Crystal record: Ru4GeSi3 (P4/mmm)

The starting structure is that of RuSi (Pm-3m), with 1/4 of the Si replaced by Ge in one ordered arrangement.

Method
Structure relaxed by r2SCAN in our DFT code. Relaxed separately: PBEsol (our DFT code) and the machine-learned potential PET-OMat-S.

Computing times, on virtual CPUs of a shared AMD EPYC server
Method | k-points | One run
r2SCAN (our DFT code) | 12×12×3 | 50 s on 1 CPU
r2SCAN (VASP) | 12×12×3 | not given
PBEsol (our DFT code) | 12×12×3 | 30 s on 1 CPU
r2SCAN (our DFT code, second run) | 12×12×3 | 37 s on 1 CPU
HSE06 (our DFT code) | 11×11×3 | 58 s on 6 CPUs
PET-OMat-S | n/a | under 1 s on 1 CPU
One run is the wall time to compute the 8-atom cell from scratch, at fixed geometry with those k-points, plus any analysis of its bands, orbitals and charges, which differs between methods.

The density of states is a broadened average over interpolated bands, and can be 20% or more from the value at the Fermi level itself.

Structure
Tetragonal, P4/mmm (No. 123), with a = 2.935 Å, c = 11.783 Å
Si 2h (1/2, 1/2, 0.2531), 1d (1/2, 1/2, 1/2)
Ge 1c (1/2, 1/2, 0)
Ru 2g (0, 0, 0.3769), 2g (0, 0, 0.1317)

Properties
Formation energy (eV/atom): r2SCAN gives −0.533, PBEsol gives −0.607, PET-OMat-S gives −0.514
Volume per atom (Å³): r2SCAN gives 12.69, PBEsol gives 12.63, PET-OMat-S gives 12.97
Bulk modulus (GPa): PBEsol gives 264, PET-OMat-S gives 238
Density of states at E_F (states/eV per atom): r2SCAN gives 0.16, PBEsol gives 0.16
Shear modulus (GPa): PBEsol gives 109, PET-OMat-S gives 106
Debye temperature from elasticity (K): PBEsol gives 493, PET-OMat-S gives 486
Highest phonon at Γ (cm⁻¹): PBEsol gives 464, PET-OMat-S gives 466

It has no band gap in r2SCAN. It has none in HSE06 either.

Stability
At 0 K, PBEsol finds no imaginary vibration at the zone centre.